TaVFe (P4/nbm)

TaVFe was derived from Ta2Co (I4/mcm) by making a 2 + 2 superlattice of Ta and Nb (001) planes, then replacing Nb by V, then replacing Co by Fe.

Our DFT code relaxed the cell in r2SCAN, with our DFT code's soft PAW datasets, plane waves to 500 eV, Gaussian smearing of 0.1 eV. A copy was also relaxed with the hybrid HSE06 (our DFT code), PBEsol (our DFT code) and the machine-learned potential MACE-MPA-0.

Computing times, on virtual CPUs of a shared Intel Xeon server
Method | k-points | One run
r2SCAN (our DFT code) | 5×5×3 | 2.2 min on 1 CPU
r2SCAN (VASP) | 5×5×3 | not given
PBEsol (our DFT code) | 5×5×3 | 77 s on 1 CPU
r2SCAN+rVV10 (our DFT code) | 5×5×3 | 45 s on 2 CPUs
HSE06 (our DFT code) | 5×5×3 | 87 s on 12 CPUs
HSE12 (our DFT code) | 5×5×3 | 72 s on 16 CPUs
MACE-MPA-0 | n/a | under 1 s on 1 CPU
One run is the wall time to compute the 24-atom cell from scratch, at fixed geometry with those k-points, plus any analysis of its bands, orbitals and charges, which differs between methods.

The properties listed below are for a state with no moment on Fe. HSE06 tends to make a metal's bands too wide and its moments too large, so a GGA is often nearer to measurement. The density of states is a broadened average over interpolated bands, and can be 20% or more from the value at the Fermi level itself.

Tetragonal, P4/nbm (No. 125, origin choice 1), with a = 5.836 Å, c = 9.935 Å
Fe 2a (0, 0, 0), 2b (0, 0, 1/2), 4g (0, 0, 0.236)
V 8m (0.342, 0.158, 0.114)
Ta 8m (0.169, 0.331, 0.365)

Property | Method and value
Formation energy (eV/atom) | r2SCAN gives 0.146, HSE06 gives 0.438, PBEsol gives −0.056, MACE-MPA-0 gives −0.067
Volume per atom (Å³) | r2SCAN gives 14.10, HSE06 gives 14.05, PBEsol gives 13.86, MACE-MPA-0 gives 14.13
Bulk modulus (GPa) | MACE-MPA-0 gives 165
Density of states within 0.4 eV of E_F (states/eV per atom) | r2SCAN gives 1.24, HSE06 gives 0.70, PBEsol gives 1.32

It has no band gap in r2SCAN, and the states at the Fermi level are mainly Fe d and V d. It has none in HSE06 or HSE12 either.

At 0 K, MACE-MPA-0 finds no imaginary vibration at the zone centre. In r2SCAN it is unstable against its elements.